Relaxed structures: FeN2

In FeN2, every N atom was replaced by C or O. Each began in the structure of FeN2, and the atoms and the lattice relaxed within its symmetry.

FeN2 (Pnnm), spin-polarized, relaxed in LDA (SIESTA):
{"group": "Pnnm", "cell": {"a": 3.816, "b": 4.544, "c": 2.504}, "sites": [["Fe", "2a", 0, 0, 0], ["N", "4g", 0.1329, 0.4017, 0]]}

FeC2 (Immm), unstable to distortion according to a learned potential, relaxed in PBEsol (our DFT code):
{"group": "Immm", "cell": {"a": 2.539, "b": 4.079, "c": 4.311}, "sites": [["C", "4j", 0, 0.5, 0.1596], ["Fe", "2a", 0, 0, 0]]}

FeC2 (Immm), unstable to distortion according to a learned potential, relaxed in r2SCAN (our DFT code):
{"group": "Immm", "cell": {"a": 2.567, "b": 4.229, "c": 4.286}, "sites": [["C", "4j", 0, 0.5, 0.1579], ["Fe", "2a", 0, 0, 0]]}

FeO2 (P42/mnm), not the ground state, relaxed in PBEsol (our DFT code) (doubtful):
{"group": "P4_2/mnm", "cell": {"a": 4.242, "c": 2.827}, "sites": [["Fe", "2a", 0, 0, 0], ["O", "4f", 0.1949, 0.8051, 0.5]]}

FeO2 (started in P42/mnm), not the ground state, relaxed in r2SCAN (our DFT code) (doubtful):
{"group": "Pnnm", "cell": {"a": 4.238, "b": 4.243, "c": 2.846}, "sites": [["Fe", "2a", 0, 0, 0], ["O", "4g", 0.1961, 0.8046, 0.5]]}

FeO2 (P42/mnm), not the ground state, relaxed in LDA (SIESTA) (doubtful):
{"group": "P4_2/mnm", "cell": {"a": 4.212, "c": 2.808}, "sites": [["Fe", "2a", 0, 0, 0], ["O", "4f", 0.1951, 0.8049, 0.5]]}

FeC2 (Pnnm), held on the lattice of FeN2, spin-polarized, relaxed in PBEsol (our DFT code):
{"group": "Pnnm", "cell": {"a": 3.823, "b": 4.565, "c": 2.527}, "sites": [["C", "4g", 0.1545, 0.4298, 0], ["Fe", "2a", 0, 0, 0]]}

FeC2 (Pnnm), held on the lattice of FeN2, spin-polarized, relaxed in r2SCAN (our DFT code) (doubtful):
{"group": "Pnnm", "cell": {"a": 3.75, "b": 4.653, "c": 2.763}, "sites": [["C", "4g", 0.1473, 0.4206, 0], ["Fe", "2a", 0, 0, 0]]}
